Relaxed structures: MgTiO3

Hydrostatic pressure was applied to MgTiO3. The atoms and the lattice relaxed at each pressure.

MgTiO3 (P4mm), at 2.5 GPa, relaxed in r2SCAN (VASP):
{"group": "P4mm", "cell": {"a": 3.679, "c": 4.425}, "sites": [["Mg", "1b", 0.5, 0.5, 0.7781], ["O", "1a", 0, 0, 0.5059], ["O", "2c", 0, 0.5, 0.9804], ["Ti", "1a", 0, 0, 0.1152]]}

MgTiO3 (P4mm), at 2.5 GPa, relaxed in PBEsol (ABINIT):
{"group": "P4mm", "cell": {"a": 3.668, "c": 4.38}, "sites": [["Mg", "1b", 0.5, 0.5, 0.7705], ["O", "1a", 0, 0, 0.5091], ["O", "2c", 0, 0.5, 0.9825], ["Ti", "1a", 0, 0, 0.1153]]}

MgTiO3 (P4mm), at 2.5 GPa, relaxed in LDA (VASP):
{"group": "P4mm", "cell": {"a": 3.663, "c": 4.235}, "sites": [["Mg", "1b", 0.5, 0.5, 0.7691], ["O", "1a", 0, 0, 0.5179], ["O", "2c", 0, 0.5, 0.9817], ["Ti", "1a", 0, 0, 0.1097]]}

MgTiO3 (P4mm), at 5 GPa, relaxed in r2SCAN (VASP):
{"group": "P4mm", "cell": {"a": 3.669, "c": 4.327}, "sites": [["Mg", "1b", 0.5, 0.5, 0.771], ["O", "1a", 0, 0, 0.5137], ["O", "2c", 0, 0.5, 0.981], ["Ti", "1a", 0, 0, 0.1134]]}

MgTiO3 (P4mm), at 5 GPa, relaxed in PBEsol (ABINIT):
{"group": "P4mm", "cell": {"a": 3.661, "c": 4.269}, "sites": [["Mg", "1b", 0.5, 0.5, 0.7631], ["O", "1a", 0, 0, 0.5175], ["O", "2c", 0, 0.5, 0.9833], ["Ti", "1a", 0, 0, 0.1127]]}

MgTiO3 (P4mm), at 5 GPa, relaxed in LDA (VASP):
{"group": "P4mm", "cell": {"a": 3.659, "c": 4.14}, "sites": [["Mg", "1b", 0.5, 0.5, 0.7631], ["O", "1a", 0, 0, 0.525], ["O", "2c", 0, 0.5, 0.9826], ["Ti", "1a", 0, 0, 0.1067]]}

MgTiO3 (P4mm), at 10 GPa, relaxed in r2SCAN (VASP):
{"group": "P4mm", "cell": {"a": 3.66, "c": 4.156}, "sites": [["Mg", "1b", 0.5, 0.5, 0.7601], ["O", "1a", 0, 0, 0.526], ["O", "2c", 0, 0.5, 0.9827], ["Ti", "1a", 0, 0, 0.1084]]}

MgTiO3 (P4mm), at 10 GPa, relaxed in PBEsol (ABINIT):
{"group": "P4mm", "cell": {"a": 3.651, "c": 4.104}, "sites": [["Mg", "1b", 0.5, 0.5, 0.7514], ["O", "1a", 0, 0, 0.53], ["O", "2c", 0, 0.5, 0.9853], ["Ti", "1a", 0, 0, 0.108]]}

MgTiO3 (P4mm), at 10 GPa, relaxed in LDA (VASP):
{"group": "P4mm", "cell": {"a": 3.64, "c": 4.03}, "sites": [["Mg", "1b", 0.5, 0.5, 0.7529], ["O", "1a", 0, 0, 0.5345], ["O", "2c", 0, 0.5, 0.9842], ["Ti", "1a", 0, 0, 0.1043]]}
